Crystal record: MgPd2Cu (Fm-3m)

The starting structure is a calculated one from the Open Quantum Materials Database.

Our DFT code relaxed the cell in r2SCAN, with our DFT code's soft PAW datasets, plane waves to 500 eV, Gaussian smearing of 0.1 eV. A copy was also relaxed with PBEsol (our DFT code).

Computing times, on virtual CPUs of a shared AMD EPYC server
Method | k-points | One run
r2SCAN (our DFT code) | 11×11×11 | 20 s on 1 CPU
PBEsol (our DFT code) | 11×11×11 | 13 s on 1 CPU
MVS (VASP) | 11×11×11 | not given
r2SCAN+D3(BJ)-ATM (our DFT code) | 11×11×11 | 8.7 s on 1 CPU
HSE06 (our DFT code) | 9×9×9 | 29 s on 4 CPUs
HSE03 (our DFT code) | 9×9×9 | 28 s on 4 CPUs
One run is the wall time to compute the 4-atom cell from scratch, at fixed geometry with those k-points, plus any analysis of its bands, orbitals and charges, which differs between methods.

The plasma energy is the unscreened one, from the bands' slopes on the Fermi surface, which was sampled on a fine grid of its own, and not on the k-mesh. It is not the plasmon's energy, which is shifted by transitions between bands. Among metals that have been measured, Drude fits to optical data mostly come within 10% of such values for simple and noble metals. They are up to about 40% lower for transition metals and their compounds, and lower still for strongly correlated ones. The resistivity is only the part that phonons cause in a perfect, ordered crystal, by the Boltzmann equation with harmonic phonons and no thermal expansion. ABINIT's is scaled to our DFT code's PBEsol plasma energy. In tests, half of 74 compounds measured 1.1 to 2 times r2SCAN's value, or 1.2 to 2.1 times PBEsol's, in part from their defects. A quarter measured more, carbides often several times as much, and a few about a third less than was computed.

Formation energy (eV/atom): r2SCAN gives −0.481, PBEsol gives −0.460
Volume per atom (Å³): r2SCAN gives 14.22, PBEsol gives 14.01
Resistivity from phonons at 300 K (mean over directions), in μΩ cm: r2SCAN gives 3.27, PBEsol gives 3.43
Drude plasma energy (mean over directions), in eV: r2SCAN gives 5.75, PBEsol gives 5.57

It has no band gap in r2SCAN. It has none in HSE06 or HSE03 either. The force field EAM disagrees on the volume per atom, giving 15.87 Å³.

At 0 K, r2SCAN finds no imaginary vibration in a supercell of 256 atoms.

Cubic, Fm-3m (No. 225), with a = 6.104 Å
Mg 4a (0, 0, 0)
Cu 4b (0, 0, 1/2)
Pd 8c (1/4, 1/4, 1/4)